Computed properties of TiZrZn2 (Fm-3m)

TiZrZn2 was derived from HfZrZn2 (Fm-3m) by replacing Hf by Ti.

How was it computed?
We optimised the atoms and lattice with plane-wave r2SCAN in our DFT code, keeping the symmetry. For comparison we relaxed it with the hybrid HSE06 (our DFT code).

Computing times, on virtual CPUs of a shared AMD EPYC server
Method | k-points | One run
r2SCAN (our DFT code) | 11×11×11 | 22 s on 1 CPU
revTPSS (VASP) | 11×11×11 | not given
HSE06 (our DFT code) | 9×9×9 | 38 s on 4 CPUs
RPA@r2SCAN (VASP) | n/a | not given
PBEsol+DMFT (w2dynamics) | 16×16×16 | not given
One run is the wall time to compute the 4-atom cell from scratch, at fixed geometry with those k-points, plus any analysis of its bands, orbitals and charges, which differs between methods. The RPA's time for a cell covers about twenty starts of its program, on the primitive cell and several k-meshes, which count as one run. DMFT's k-points and times are for primitive cells, which can have fewer atoms, and one run covers its bands and all the iterations of its loop.

The plasma energy is the unscreened one, from the bands' slopes on the Fermi surface, which was sampled on a fine grid of its own, and not on the k-mesh. It is not the plasmon's energy, which is shifted by transitions between bands. Among metals that have been measured, Drude fits to optical data mostly come within 10% of such values for simple and noble metals. They are up to about 40% lower for transition metals and their compounds, and lower still for strongly correlated ones. The product ρλ of resistivity and mean free path follows from the Fermi surface alone, which was sampled on a fine grid of its own, and not on the k-mesh. It assumes one mean free path λ for all electrons, and gives neither ρ nor λ by itself. The smaller it is, the less resistivity a thin film's or wire's surfaces add. As a guide to real films it is rough: among metals that have been measured, fits to resistivity against thickness match it for some, and are larger for most, at times tenfold. HSE06 tends to make a metal's bands too wide and its moments too large, so a GGA is often nearer to measurement.

Where are the atoms?
The crystal is cubic, Fm-3m (No. 225), with a = 6.456 Å. Its sites are Zn 8c (1/4, 1/4, 1/4); Zr 4b (0, 0, 1/2); Ti 4a (0, 0, 0).

What does the calculation predict?
Method | Formation energy (eV/atom) | Volume per atom (Å³) | Drude plasma energy (mean over directions), in eV | Resistivity times mean free path, ρλ (mean over directions), in 10⁻¹⁶ Ω m²
r2SCAN | −0.265 | 16.82 | 1.76 | 54.6
HSE06 | −0.219 | 16.96 | n/a | n/a

It has no band gap in r2SCAN, and the states at the Fermi level are mainly Ti d and Zr d. It has none in HSE06 either. PBEsol in our DFT code disagrees on the resistivity times mean free path, ρλ (mean over directions), giving 69.5 × 10⁻¹⁶ Ω m². SOGGA in the program VASP disagrees on the resistivity times mean free path, ρλ (mean over directions), giving 68.4 × 10⁻¹⁶ Ω m². Dynamical mean-field theory (PBEsol+DMFT in w2dynamics; U = 3.7 eV and J = 0.57 eV on Ti d) describes the paramagnet at 600 K. Such results depend on U and J. The paramagnet is a Fermi liquid. It has a mass enhancement of 1.2 and no large unscreened d moment.

What is known of its stability?
At 0 K, r2SCAN finds no imaginary vibration in a supercell of 256 atoms. The RPA's numerical error is about 5 meV per atom in a crystal with a clear gap and 15 in one without, or at times three times that, so it doesn't resolve smaller differences. In RPA@r2SCAN (VASP), at the r2SCAN geometry, this crystal's formation energy from the elements is −0.233 eV/atom.